Relaxed structures: Ti2PdZn

In Ti2PdZn, one Zn atom in 8 was replaced by Ga or In. All runs used one cell of 32 atoms, in which the atoms and the lattice relaxed.

Ti2PdZn (F-43m), spin-polarized, relaxed in r2SCAN:
{"group": "F-43m", "cell": {"a": 6.262}, "sites": [["Pd", "4b", 0, 0, 0.5], ["Ti", "4a", 0, 0, 0], ["Ti", "4d", 0.25, 0.25, 0.75], ["Zn", "4c", 0.25, 0.25, 0.25]]}

Ti2PdZn (F-43m), spin-polarized, relaxed in PBEsol:
{"group": "F-43m", "cell": {"a": 6.194}, "sites": [["Pd", "4b", 0, 0, 0.5], ["Ti", "4a", 0, 0, 0], ["Ti", "4d", 0.25, 0.25, 0.75], ["Zn", "4c", 0.25, 0.25, 0.25]]}

Ti2PdZn (F-43m), spin-polarized, relaxed in r2SCAN+D3(BJ):
{"group": "F-43m", "cell": {"a": 6.216}, "sites": [["Pd", "4b", 0, 0, 0.5], ["Ti", "4a", 0, 0, 0], ["Ti", "4d", 0.25, 0.25, 0.75], ["Zn", "4c", 0.25, 0.25, 0.25]]}

Ti2PdZn (F-43m), spin-polarized, relaxed in HSE06:
{"group": "F-43m", "cell": {"a": 6.283}, "sites": [["Pd", "4b", 0, 0, 0.5], ["Ti", "4a", 0, 0, 0], ["Ti", "4d", 0.25, 0.25, 0.75], ["Zn", "4c", 0.25, 0.25, 0.25]]}

Ga substituting for Zn in Ti2PdZn (F-43m), 1 in 8, spin-polarized, relaxed in r2SCAN:
{"group": "F-43m", "cell": {"a": 12.536}, "sites": [["Ga", "4a", 0, 0, 0], ["Pd", "16e", 0.1246, 0.1246, 0.8754], ["Pd", "16e", 0.1248, 0.1248, 0.3752], ["Ti", "4c", 0.25, 0.25, 0.25], ["Ti", "4d", 0.25, 0.25, 0.75], ["Ti", "16e", 0.125, 0.125, 0.625], ["Ti", "16e", 0.1264, 0.1264, 0.1264], ["Ti", "24f", 0, 0, 0.2504], ["Zn", "4b", 0, 0, 0.5], ["Zn", "24g", 0.0003, 0.25, 0.75]]}

Ga substituting for Zn in Ti2PdZn (F-43m), 1 in 8, spin-polarized, relaxed in PBEsol:
{"group": "F-43m", "cell": {"a": 12.401}, "sites": [["Ga", "4a", 0, 0, 0], ["Pd", "16e", 0.1246, 0.1246, 0.3754], ["Pd", "16e", 0.1248, 0.1248, 0.8752], ["Ti", "4c", 0.25, 0.25, 0.25], ["Ti", "4d", 0.25, 0.25, 0.75], ["Ti", "16e", 0.1249, 0.1249, 0.6249], ["Ti", "16e", 0.1268, 0.1268, 0.1268], ["Ti", "24f", 0, 0, 0.2501], ["Zn", "4b", 0, 0, 0.5], ["Zn", "24g", 0.0004, 0.25, 0.75]]}

Ga substituting for Zn in Ti2PdZn (F-43m), 1 in 8, spin-polarized, relaxed in r2SCAN+D3(BJ):
{"group": "F-43m", "cell": {"a": 12.443}, "sites": [["Ga", "4a", 0, 0, 0], ["Pd", "16e", 0.1246, 0.1246, 0.8754], ["Pd", "16e", 0.1248, 0.1248, 0.3752], ["Ti", "4c", 0.25, 0.25, 0.25], ["Ti", "4d", 0.25, 0.25, 0.75], ["Ti", "16e", 0.125, 0.125, 0.625], ["Ti", "16e", 0.1265, 0.1265, 0.1265], ["Ti", "24f", 0, 0, 0.2504], ["Zn", "4b", 0, 0, 0.5], ["Zn", "24g", 0.0003, 0.25, 0.75]]}

Ga substituting for Zn in Ti2PdZn (F-43m), 1 in 8, spin-polarized, relaxed in HSE06:
{"group": "F-43m", "cell": {"a": 12.568}, "sites": [["Ga", "4a", 0, 0, 0], ["Pd", "16e", 0.1245, 0.1245, 0.8755], ["Pd", "16e", 0.1249, 0.1249, 0.3751], ["Ti", "4c", 0.25, 0.25, 0.25], ["Ti", "4d", 0.25, 0.25, 0.75], ["Ti", "16e", 0.1252, 0.1252, 0.6252], ["Ti", "16e", 0.1261, 0.1261, 0.1261], ["Ti", "24f", 0, 0, 0.2502], ["Zn", "4b", 0, 0, 0.5], ["Zn", "24g", 0.0002, 0.25, 0.75]]}

In substituting for Zn in Ti2PdZn (F-43m), 1 in 8, spin-polarized, relaxed in r2SCAN:
{"group": "F-43m", "cell": {"a": 12.594}, "sites": [["In", "4a", 0, 0, 0], ["Pd", "16e", 0.1246, 0.1246, 0.3754], ["Pd", "16e", 0.1279, 0.1279, 0.8721], ["Ti", "4c", 0.25, 0.25, 0.25], ["Ti", "4d", 0.25, 0.25, 0.75], ["Ti", "16e", 0.1247, 0.1247, 0.6247], ["Ti", "16e", 0.1293, 0.1293, 0.1293], ["Ti", "24f", 0, 0, 0.2512], ["Zn", "4b", 0, 0, 0.5], ["Zn", "24g", 0.0007, 0.25, 0.75]]}

In substituting for Zn in Ti2PdZn (F-43m), 1 in 8, spin-polarized, relaxed in PBEsol:
{"group": "F-43m", "cell": {"a": 12.458}, "sites": [["In", "4a", 0, 0, 0], ["Pd", "16e", 0.1244, 0.1244, 0.3756], ["Pd", "16e", 0.128, 0.128, 0.872], ["Ti", "4c", 0.25, 0.25, 0.25], ["Ti", "4d", 0.25, 0.25, 0.75], ["Ti", "16e", 0.1245, 0.1245, 0.6245], ["Ti", "16e", 0.1298, 0.1298, 0.1298], ["Ti", "24f", 0, 0, 0.2507], ["Zn", "4b", 0, 0, 0.5], ["Zn", "24g", 0.0008, 0.25, 0.75]]}

In substituting for Zn in Ti2PdZn (F-43m), 1 in 8, spin-polarized, relaxed in r2SCAN+D3(BJ):
{"group": "F-43m", "cell": {"a": 12.501}, "sites": [["In", "4a", 0, 0, 0], ["Pd", "16e", 0.1246, 0.1246, 0.3754], ["Pd", "16e", 0.1279, 0.1279, 0.8721], ["Ti", "4c", 0.25, 0.25, 0.25], ["Ti", "4d", 0.25, 0.25, 0.75], ["Ti", "16e", 0.1247, 0.1247, 0.6247], ["Ti", "16e", 0.1293, 0.1293, 0.1293], ["Ti", "24f", 0, 0, 0.2511], ["Zn", "4b", 0, 0, 0.5], ["Zn", "24g", 0.0007, 0.25, 0.75]]}

In substituting for Zn in Ti2PdZn (F-43m), 1 in 8, spin-polarized, relaxed in HSE06:
{"group": "F-43m", "cell": {"a": 12.626}, "sites": [["In", "4a", 0, 0, 0], ["Pd", "16e", 0.1248, 0.1248, 0.3752], ["Pd", "16e", 0.1274, 0.1274, 0.8726], ["Ti", "4c", 0.25, 0.25, 0.25], ["Ti", "4d", 0.25, 0.25, 0.75], ["Ti", "16e", 0.125, 0.125, 0.625], ["Ti", "16e", 0.1289, 0.1289, 0.1289], ["Ti", "24f", 0, 0, 0.2512], ["Zn", "4b", 0, 0, 0.5], ["Zn", "24g", 0.0006, 0.25, 0.75]]}
